Trigonal Mg2Zn3S3Te2 from first principles

Mg2Zn3S3Te2 was modelled from Cd2Zn3S3Te2 (R3m; itself made from ZnS by substitution) by replacing Cd by Mg.

Structure relaxed by r2SCAN in our DFT code. Also run on that structure: the hybrid HSE06 (our DFT code).

Computing times, on virtual CPUs of a shared AMD EPYC server
Method | k-points | One run
r2SCAN (our DFT code) | 7×7×7 | 2.2 min on 1 CPU
OFR2 (VASP) | 7×7×7 | not given
revPBE0 (our DFT code) | 4×4×4 | 95 s on 2 CPUs
HSE06 (our DFT code) | 4×4×4 | 88 s on 2 CPUs
One run is the wall time to compute the 10-atom cell from scratch, at fixed geometry with those k-points, plus any analysis of its bands, orbitals and charges, which differs between methods. Semilocal runs correct the energies, forces and stresses of HSE06 (our DFT code) for a coarse k-mesh, and a single run's time leaves them out.

Spin-orbit coupling is left out of the properties listed below, though the crystal holds Te. The formation energy's elemental references include the S8 molecule. For the thermal conductivity, force constants were fitted to randomly displaced supercells, with k-meshes of their own, for the phonons' Boltzmann equation with three-phonon, four-phonon and isotope scattering. The crystal is perfect, ordered and at its 0 K volume, and conduction and scattering by electrons are left out. With r2SCAN or PBEsol, half of about 90 measured crystals came within a fifth and nine in ten within a factor of 2, not counting the softest and most anharmonic, for which no value is given. A random alloy can conduct several times less than an ordered one, and tens of times less if its masses differ widely. A learned potential lacks long-range dipole forces, and is typically 10 to 25% from DFT. The HSE06 k-mesh is coarse, which can put its gap about 0.1 eV off.

The crystal is trigonal, R3m (No. 160, hexagonal axes), with a = 4.090 Å, c = 50.732 Å. Its sites are S 3a (0, 0, 0.9164), 3a (0, 0, 0.7802), 3a (0, 0, 0.0543); Zn 3a (0, 0, 0.2625), 3a (0, 0, 0.8706), 3a (0, 0, 0.7342); Mg 3a (0, 0, 0.4615), 3a (0, 0, 0.0060); Te 3a (0, 0, 0.3145), 3a (0, 0, 0.5166).

Method | Band gap (eV) | Formation energy (eV/atom) | Volume per atom (Å³) | Mean lattice thermal conductivity at 300 K (W/(m K))
r2SCAN | 0.78 | −0.958 | 24.50 | 6.05
HSE06 | 1.24 | n/a | n/a | n/a

In r2SCAN the gap is direct; the valence edge is mainly Te p; the conduction edge is mainly Zn s and S s. revPBE0 typically makes a semiconductor's gap 0.6 eV too wide. The hybrid revPBE0 in our DFT code disagrees on the band gap, giving 1.99 eV. PBEsol in our DFT code disagrees on the band gap, giving 0.23 eV.

At 0 K, r2SCAN finds no imaginary vibration at the zone centre.